Relaxed structures: Ti4ZnRh

Hydrostatic pressure was applied to Ti4ZnRh. The atoms and the lattice relaxed at each pressure.

Ti4ZnRh (P4/nmm), at 4 GPa, relaxed in r2SCAN (VASP):
{"group": "P4/nmm", "origin": 2, "cell": {"a": 3.026, "c": 20.013}, "sites": [["Rh", "2c", 0.25, 0.25, 0.6219], ["Ti", "2c", 0.25, 0.25, 0.2991], ["Ti", "2c", 0.25, 0.25, 0.4571], ["Ti", "2c", 0.25, 0.25, 0.7884], ["Ti", "2c", 0.25, 0.25, 0.9556], ["Zn", "2c", 0.25, 0.25, 0.1285]]}

Ti4ZnRh (P4/nmm), at 4 GPa, relaxed in PBEsol (Quantum ESPRESSO):
{"group": "P4/nmm", "origin": 2, "cell": {"a": 3.003, "c": 19.811}, "sites": [["Rh", "2c", 0.25, 0.25, 0.6214], ["Ti", "2c", 0.25, 0.25, 0.2993], ["Ti", "2c", 0.25, 0.25, 0.4574], ["Ti", "2c", 0.25, 0.25, 0.7878], ["Ti", "2c", 0.25, 0.25, 0.9554], ["Zn", "2c", 0.25, 0.25, 0.129]]}

Ti4ZnRh (P4/nmm), at 8 GPa, relaxed in r2SCAN (VASP):
{"group": "P4/nmm", "origin": 2, "cell": {"a": 3.007, "c": 19.797}, "sites": [["Rh", "2c", 0.25, 0.25, 0.6223], ["Ti", "2c", 0.25, 0.25, 0.2983], ["Ti", "2c", 0.25, 0.25, 0.4571], ["Ti", "2c", 0.25, 0.25, 0.7891], ["Ti", "2c", 0.25, 0.25, 0.9555], ["Zn", "2c", 0.25, 0.25, 0.1282]]}

Ti4ZnRh (P4/nmm), at 8 GPa, relaxed in PBEsol (Quantum ESPRESSO):
{"group": "P4/nmm", "origin": 2, "cell": {"a": 2.984, "c": 19.595}, "sites": [["Rh", "2c", 0.25, 0.25, 0.6218], ["Ti", "2c", 0.25, 0.25, 0.2985], ["Ti", "2c", 0.25, 0.25, 0.4574], ["Ti", "2c", 0.25, 0.25, 0.7885], ["Ti", "2c", 0.25, 0.25, 0.9554], ["Zn", "2c", 0.25, 0.25, 0.1287]]}

Ti4ZnRh (P4/nmm), at 16 GPa, relaxed in r2SCAN (VASP):
{"group": "P4/nmm", "origin": 2, "cell": {"a": 2.973, "c": 19.42}, "sites": [["Rh", "2c", 0.25, 0.25, 0.6228], ["Ti", "2c", 0.25, 0.25, 0.2971], ["Ti", "2c", 0.25, 0.25, 0.4571], ["Ti", "2c", 0.25, 0.25, 0.7901], ["Ti", "2c", 0.25, 0.25, 0.9556], ["Zn", "2c", 0.25, 0.25, 0.1276]]}

Ti4ZnRh (P4/nmm), at 16 GPa, relaxed in PBEsol (Quantum ESPRESSO):
{"group": "P4/nmm", "origin": 2, "cell": {"a": 2.951, "c": 19.219}, "sites": [["Rh", "2c", 0.25, 0.25, 0.6225], ["Ti", "2c", 0.25, 0.25, 0.297], ["Ti", "2c", 0.25, 0.25, 0.4574], ["Ti", "2c", 0.25, 0.25, 0.7897], ["Ti", "2c", 0.25, 0.25, 0.9555], ["Zn", "2c", 0.25, 0.25, 0.1281]]}
